YNi4In8 (I4/mmm)

The starting structure is that of YFe4Al8 (I4/mmm), with Fe replaced by Ni, and Al replaced by In.

VASP relaxed the atoms and the lattice in PBE, with PBE PAW potentials (Ni_pv, Y_sv, In_d), a 520 eV cutoff, Gaussian smearing of 0.1 eV and 5×5×5 k-points along the computed cell's own vectors. The spins are collinear and spin–orbit coupling is left out, so no moment has an orbital part. An atom's moment is the part within a sphere round it, so the atoms' moments needn't add up to the cell's.

Computing times, on virtual CPUs of a shared Intel Xeon server
Method | k-points | Work | Runs | Total CPU time
PBE (VASP) | 5×5×5 | 1 cell of 13 atoms, relaxed | 6 | 9.2 h
A total includes any relaxation, mostly from another method's geometry, and further runs for band edges, spin states, other properties or references, whose cells and meshes can differ.

The PBE formation energy is against the pure elements, each relaxed by the same method, and has no fitted corrections. In a test on known compounds, such values lay typically 0.05 eV per atom from measured enthalpies, and over 0.18 in one case of ten. It doesn't show whether the crystal is stable against other compounds.

The crystal is tetragonal, I4/mmm (No. 139), with a = 9.376 Å, c = 5.635 Å. These and the sites are of the conventional cell, and the computed one has 13 atoms.

Element | Site | Position | Spin moment in PBE (μB)
Ni | 8f | 1/4, 1/4, 1/4 | 0.00
Y | 2a | 0, 0, 0 | 0.00
In | 8i | 0, 0.3329, 0 | 0.00
In | 8j | 0, 0.2214, 1/2 | 0.00

Property | Method and value
Net spin moment of the 13-atom cell | PBE gives 0.00 μB
Formation energy | PBE gives −0.157 eV/atom
Volume | PBE gives 19.05 Å³ per atom

In PBE the state given has no atom with a moment of 0.1 μB or more, and no gap or one of under 0.1 eV. Its spins started with sizes of 1.5 μB on Ni. The crystal was first relaxed from a start with parallel spins, and two other patterns of signs were then tried at that geometry. Both ended with much the same moments as the first. An order that wasn't tried may lie lower. The relaxation kept the symmetry of the atoms and their starting spins. Any distortions of under 0.02 Å were then averaged out.